Relaxed structures: CoSO4

In CoSO4, one O atom in 32 (3-fold site) was replaced by N, F or P. All runs used one cell of 48 atoms, in which the atoms and the lattice relaxed.

CoSO4 (Pnma), spin-polarized, not the ground state, relaxed in r2SCAN+rVV10:
{"group": "Pnma", "cell": {"a": 8.592, "b": 6.62, "c": 4.704}, "sites": [["Co", "4a", 0, 0, 0], ["O", "4c", 0.1272, 0.75, 0.7799], ["O", "4c", 0.1454, 0.25, 0.9584], ["O", "8d", 0.1255, 0.564, 0.3416], ["S", "4c", 0.1796, 0.75, 0.4787]]}

N substituting for O (3-fold site) in CoSO4 (Pnma), 1 in 32, spin-polarized, not the ground state, relaxed in PBEsol:
48
Lattice="-0.0066 6.5649 -4.7524 -0.0066 -6.5649 -4.7524 -8.541 0 -0.0119" pbc="T T T"
O -5.34 0.373 -8.729
O -3.239 -1.641 -8.235
O -1.057 0.389 -7.917
O -3.044 1.631 -7.371
S -1.529 1.631 -7.273
Co -4.27 -3.272 -7.137
Co -4.27 -0.01 -7.137
Co -4.293 3.273 -7.126
S -7 -1.641 -6.984
O -5.487 -1.641 -6.838
O -7.49 3.685 -6.351
O -7.478 -2.881 -6.337
O -7.478 -0.401 -6.337
O -5.348 1.658 -6.044
O -1.079 -4.921 -5.849
O -1.079 1.638 -5.849
O -3.179 3.682 -5.558
O -3.225 -2.882 -5.524
O -3.225 -0.4 -5.524
O -1.247 -1.641 -4.968
N -1.112 4.924 -4.973
S -2.76 -1.641 -4.873
S -2.711 4.924 -4.895
Co -0.008 -3.3 -4.761
Co -0.008 0.018 -4.761
Co -0.098 3.368 -4.802
Co -0.098 6.48 -4.802
S -5.823 -4.961 -4.626
S -5.823 1.678 -4.626
O -7.34 -4.989 -4.548
O -7.34 1.707 -4.548
O -5.383 -3.719 -3.957
O -5.383 0.436 -3.957
O -5.334 2.91 -3.977
O -7.486 -1.641 -3.679
O -7.388 4.924 -3.657
O -3.222 -1.641 -3.451
O -1.061 -3.694 -3.172
O -1.061 0.411 -3.172
O -1.051 2.894 -3.164
O -3.037 1.651 -2.619
S -1.522 1.652 -2.521
Co -4.286 0.009 -2.374
S -7.029 -1.641 -2.26
O -5.513 -1.641 -2.17
O -7.483 -0.403 -1.598
O -5.341 1.624 -1.292
O -3.172 -0.4 -0.806

N substituting for O (3-fold site) in CoSO4 (Pnma), 1 in 32, spin-polarized, not the ground state, relaxed in r2SCAN+rVV10:
48
Lattice="-0.0082 6.5393 -4.7013 -0.0082 -6.5393 -4.7013 -8.6314 0 -0.0145" pbc="T T T"
O -5.429 0.393 -8.648
O -3.254 -1.635 -8.09
O -1.043 0.421 -7.748
O -3.05 1.635 -7.274
Co -4.302 0 -7.069
S -1.547 1.654 -7.144
S -7.054 -1.635 -6.938
O -5.559 -1.635 -6.801
O -7.544 -2.866 -6.318
O -7.544 -0.404 -6.318
O -7.527 3.678 -6.319
O -5.437 1.655 -6.022
O -1.128 -4.965 -5.715
O -1.128 1.695 -5.715
O -3.239 -2.868 -5.442
O -3.239 -0.402 -5.442
O -3.311 3.674 -5.445
N -1.245 4.904 -4.959
O -1.26 -1.635 -4.929
S -2.763 -1.635 -4.807
S -2.794 4.904 -4.822
Co -0.014 -3.297 -4.715
Co -0.014 0.028 -4.715
Co -0.056 3.423 -4.712
Co -0.056 6.386 -4.712
S -5.902 -4.933 -4.61
S -5.902 1.663 -4.61
O -7.411 -4.967 -4.525
O -7.411 1.697 -4.525
O -5.459 -3.692 -3.965
O -5.459 0.423 -3.965
O -5.421 2.877 -3.946
O -7.548 -1.635 -3.688
O -7.44 4.904 -3.679
O -3.197 -1.635 -3.386
O -1.076 -3.66 -3.098
O -1.076 0.39 -3.098
O -1.035 2.849 -3.046
O -3.042 1.635 -2.572
Co -4.321 -3.277 -2.381
Co -4.321 0.007 -2.381
S -1.539 1.616 -2.442
Co -4.294 3.27 -2.367
S -7.068 -1.635 -2.284
O -5.567 -1.635 -2.212
O -7.519 -0.408 -1.618
O -5.429 1.615 -1.32
O -3.303 -0.404 -0.744

F substituting for O (3-fold site) in CoSO4 (Pnma), 1 in 32, spin-polarized, not the ground state, relaxed in r2SCAN:
48
Lattice="0.0027 6.7179 -4.757 0.0027 -6.7179 -4.757 -8.6613 0 0.0051" pbc="T T T"
Co -8.515 0.072 -9.453
O -5.388 0.484 -8.722
O -3.267 -1.679 -8.172
O -1.121 0.439 -7.978
O -3.049 1.687 -7.299
S -1.545 1.659 -7.27
Co -4.402 -3.419 -7.03
S -7.129 -1.679 -7.019
O -5.626 -1.679 -6.951
Co -4.402 0.06 -7.03
O -7.596 -2.91 -6.374
O -7.596 -0.449 -6.374
O -7.581 3.811 -6.354
O -5.422 1.716 -6.073
O -1.04 -4.989 -5.875
O -1.04 1.63 -5.875
O -3.21 -2.908 -5.524
O -3.21 -0.451 -5.524
O -3.262 3.806 -5.506
S -2.761 -1.679 -4.865
O -1.256 -1.679 -4.925
F -1.332 5.038 -4.901
Co -0.001 -3.351 -4.755
Co -0.001 -0.008 -4.755
S -2.976 5.038 -4.826
S -5.853 -5.022 -4.65
S -5.853 1.663 -4.65
Co -8.518 3.287 -4.695
O -7.353 -4.992 -4.544
O -7.353 1.633 -4.544
O -5.37 -3.772 -4.06
O -5.37 0.413 -4.06
O -5.391 2.875 -3.965
O -7.573 -1.679 -3.665
O -7.607 5.038 -3.681
O -3.237 -1.679 -3.453
O -1.083 -3.824 -3.16
O -1.083 0.465 -3.16
O -1.124 2.92 -3.221
O -3.052 1.672 -2.542
S -1.547 1.7 -2.513
Co -4.326 -3.354 -2.443
Co -4.326 -0.005 -2.443
S -7.113 -1.679 -2.252
O -5.607 -1.679 -2.178
O -7.584 -0.452 -1.597
O -5.425 1.643 -1.316
O -3.265 -0.447 -0.749

F substituting for O (3-fold site) in CoSO4 (Pnma), 1 in 32, spin-polarized, not the ground state, relaxed in PBEsol:
48
Lattice="-0.0047 6.6609 -4.7598 -0.0047 -6.6609 -4.7598 -8.637 0 -0.0084" pbc="T T T"
Co -8.471 0.064 -9.44
O -5.378 0.464 -8.721
O -3.28 -1.665 -8.186
O -1.118 0.417 -8.003
S -1.544 1.646 -7.287
O -3.061 1.675 -7.333
Co -4.389 -3.39 -7.051
Co -4.389 0.06 -7.051
S -7.12 -1.665 -7.022
O -5.609 -1.665 -6.954
O -7.591 -2.907 -6.383
O -7.591 -0.424 -6.383
O -7.577 3.758 -6.344
O -5.397 1.694 -6.08
O -1.048 -4.938 -5.883
O -1.048 1.607 -5.883
O -3.227 -2.904 -5.544
O -3.227 -0.426 -5.544
O -3.291 3.753 -5.529
O -1.259 -1.665 -4.951
S -2.773 -1.665 -4.887
S -2.99 4.996 -4.851
F -1.337 4.996 -4.95
Co -0.018 -3.325 -4.764
Co -0.018 -0.006 -4.764
Co -8.466 3.267 -4.681
S -5.834 -4.975 -4.649
S -5.834 1.645 -4.649
O -7.347 -4.949 -4.541
O -7.347 1.619 -4.541
O -5.358 -3.715 -4.052
O -5.358 0.385 -4.052
O -5.373 2.867 -3.961
O -7.574 -1.665 -3.664
O -7.598 4.996 -3.697
O -3.252 -1.665 -3.463
O -1.07 -3.769 -3.169
O -1.07 0.438 -3.169
O -1.113 2.913 -3.244
O -3.056 1.655 -2.573
Co -4.317 -3.323 -2.454
Co -4.317 -0.008 -2.454
S -1.539 1.684 -2.528
S -7.106 -1.665 -2.248
O -5.587 -1.665 -2.172
O -7.572 -0.427 -1.584
O -5.393 1.636 -1.32
O -3.286 -0.423 -0.77

F substituting for O (3-fold site) in CoSO4 (Pnma), 1 in 32, spin-polarized, not the ground state, relaxed in r2SCAN+rVV10:
48
Lattice="0.0041 6.6595 -4.7178 0.0041 -6.6595 -4.7178 -8.6452 0 0.0076" pbc="T T T"
O -5.374 0.464 -8.665
O -3.236 -1.665 -8.074
O -1.121 0.421 -7.892
S -1.549 1.646 -7.196
O -3.053 1.671 -7.239
Co -4.39 -3.385 -6.969
S -7.107 -1.665 -6.973
Co -4.39 0.055 -6.969
O -5.604 -1.665 -6.886
O -7.577 -2.898 -6.336
O -7.577 -0.432 -6.336
O -7.566 3.765 -6.319
O -5.438 1.708 -6.053
O -1.055 -4.953 -5.796
O -1.055 1.623 -5.796
O -3.196 -2.895 -5.462
O -3.196 -0.434 -5.462
O -3.246 3.76 -5.445
O -1.239 -1.665 -4.886
F -1.31 4.995 -4.867
S -2.743 -1.665 -4.81
S -2.959 4.995 -4.771
Co -8.517 -6.59 -4.662
Co -8.639 -3.323 -4.706
Co -8.639 -0.007 -4.706
Co -8.517 3.261 -4.662
S -5.848 -4.982 -4.623
S -5.848 1.652 -4.623
O -7.346 -4.951 -4.492
O -7.346 1.621 -4.492
O -5.357 -3.73 -4.046
O -5.357 0.4 -4.046
O -5.378 2.866 -3.947
O -7.532 -1.665 -3.666
O -7.572 4.995 -3.678
O -3.209 -1.665 -3.394
O -1.125 2.909 -3.174
O -1.087 -3.779 -3.121
O -1.087 0.449 -3.121
O -3.057 1.659 -2.521
S -1.553 1.684 -2.479
Co -4.322 -3.326 -2.419
Co -4.322 -0.004 -2.419
S -7.093 -1.665 -2.245
O -5.587 -1.665 -2.148
O -7.571 -0.436 -1.601
O -5.442 1.622 -1.335
O -3.25 -0.43 -0.727

P substituting for O (3-fold site) in CoSO4 (Pnma), 1 in 32, spin-polarized, not the ground state, relaxed in r2SCAN:
48
Lattice="0.0115 6.6794 -4.7334 0.0115 -6.6794 -4.7334 -8.7514 0 0.0209" pbc="T T T"
O -5.498 0.465 -8.575
O -3.422 -1.67 -8.034
O -1.113 0.414 -8.035
O -3.051 1.644 -7.3
S -1.539 1.612 -7.3
Co -4.422 -3.358 -6.96
Co -4.422 0.019 -6.96
S -7.151 -1.67 -6.939
O -5.653 -1.67 -6.711
O -7.667 -2.898 -6.312
O -7.667 -0.442 -6.312
O -7.447 3.765 -6.289
O -5.438 1.696 -5.956
O -1.035 -4.903 -5.905
O -1.035 1.563 -5.905
O -3.257 -2.902 -5.418
O -3.257 -0.438 -5.418
O -3.529 3.771 -5.38
P -1.024 5.01 -5.355
O -1.273 -1.67 -4.906
Co -8.704 3.28 -4.85
S -2.77 -1.67 -4.787
Co -8.729 -3.329 -4.722
Co -8.729 -0.011 -4.722
S -3.053 5.01 -4.735
S -5.949 -5.018 -4.559
S -5.949 1.678 -4.559
O -7.457 -5.011 -4.521
O -7.457 1.671 -4.521
O -5.503 -3.766 -3.933
O -5.503 0.426 -3.933
O -5.51 2.874 -3.842
O -7.672 -1.67 -3.61
O -7.482 5.01 -3.635
O -3.203 -1.67 -3.358
O -1.124 2.926 -3.301
O -1.093 -3.814 -3.183
O -1.093 0.475 -3.183
O -3.063 1.696 -2.567
S -1.551 1.727 -2.566
Co -4.337 -3.36 -2.397
Co -4.337 0.02 -2.397
O -5.582 -1.67 -2.287
S -7.078 -1.67 -2.245
O -7.458 -0.426 -1.555
O -5.45 1.644 -1.223
O -3.541 -0.432 -0.646
Co -8.716 0.06 -0.117

P substituting for O (3-fold site) in CoSO4 (Pnma), 1 in 32, spin-polarized, not the ground state, relaxed in PBEsol:
48
Lattice="0.0163 6.6195 -4.7296 0.0163 -6.6195 -4.7296 -8.7295 0 0.0297" pbc="T T T"
O -5.465 0.44 -8.562
O -3.443 -1.655 -8.023
O -1.086 0.398 -8.04
O -3.038 1.635 -7.308
S -1.518 1.606 -7.304
Co -4.402 -3.327 -6.964
Co -4.402 0.017 -6.964
S -7.137 -1.655 -6.914
O -5.633 -1.655 -6.68
O -7.657 -2.893 -6.287
O -7.657 -0.416 -6.287
O -7.434 3.71 -6.253
O -5.415 1.669 -5.95
O -1.01 -4.87 -5.898
O -1.01 1.56 -5.898
O -3.256 -2.899 -5.43
O -3.256 -0.411 -5.43
O -3.51 3.715 -5.386
P -1.002 4.965 -5.359
O -1.264 -1.655 -4.923
S -2.77 -1.655 -4.798
Co -8.68 3.245 -4.838
Co -8.704 -3.296 -4.708
Co -8.704 -0.014 -4.708
S -3.04 4.965 -4.731
O -7.44 -4.958 -4.488
S -5.922 -4.966 -4.542
O -7.44 1.648 -4.488
S -5.922 1.656 -4.542
O -5.468 -3.709 -3.911
O -5.468 0.399 -3.911
O -5.481 2.869 -3.832
O -7.67 -1.655 -3.588
O -7.479 4.965 -3.623
O -3.21 -1.655 -3.36
O -1.102 2.912 -3.311
O -1.073 -3.748 -3.188
O -1.073 0.438 -3.188
O -3.054 1.675 -2.578
S -1.534 1.704 -2.574
Co -4.316 -3.327 -2.387
Co -4.316 0.017 -2.387
S -7.07 -1.655 -2.216
O -5.566 -1.655 -2.249
O -7.451 -0.4 -1.523
O -5.431 1.641 -1.221
O -3.526 -0.405 -0.657
Co -8.696 0.065 -0.109

P substituting for O (3-fold site) in CoSO4 (Pnma), 1 in 32, spin-polarized, not the ground state, relaxed in r2SCAN+rVV10:
48
Lattice="0.0136 6.6277 -4.6947 0.0136 -6.6277 -4.6947 -8.7394 0 0.0244" pbc="T T T"
O -5.493 0.45 -8.506
O -1.11 0.394 -7.962
O -3.392 -1.657 -7.931
O -3.051 1.626 -7.244
S -1.539 1.595 -7.234
Co -4.41 -3.33 -6.896
S -7.137 -1.657 -6.903
Co -4.41 0.016 -6.896
O -5.642 -1.657 -6.649
O -7.661 -2.887 -6.287
O -7.661 -0.427 -6.287
O -7.442 3.724 -6.258
O -5.443 1.689 -5.926
O -1.045 -4.862 -5.835
O -1.045 1.548 -5.835
O -3.25 -2.892 -5.347
O -3.25 -0.422 -5.347
O -3.52 3.73 -5.31
P -1.025 4.971 -5.33
O -1.262 -1.657 -4.869
Co -8.686 3.253 -4.809
Co -8.712 -3.303 -4.685
S -2.757 -1.657 -4.727
Co -8.712 -0.011 -4.685
S -3.037 4.971 -4.675
O -7.452 -4.97 -4.474
S -5.944 -4.981 -4.524
O -7.452 1.656 -4.474
S -5.944 1.667 -4.524
O -5.493 -3.726 -3.91
O -5.493 0.412 -3.91
O -5.507 2.864 -3.811
O -7.636 -1.657 -3.614
O -7.452 4.971 -3.643
O -3.174 -1.657 -3.293
O -1.123 2.92 -3.267
O -1.092 -3.779 -3.15
O -1.092 0.466 -3.15
O -3.065 1.688 -2.55
S -1.553 1.718 -2.539
Co -4.328 -3.337 -2.367
Co -4.328 0.023 -2.367
O -5.566 -1.657 -2.253
S -7.063 -1.657 -2.24
O -7.455 -0.41 -1.563
O -5.456 1.625 -1.231
O -3.533 -0.416 -0.615
Co -8.699 0.061 -0.114
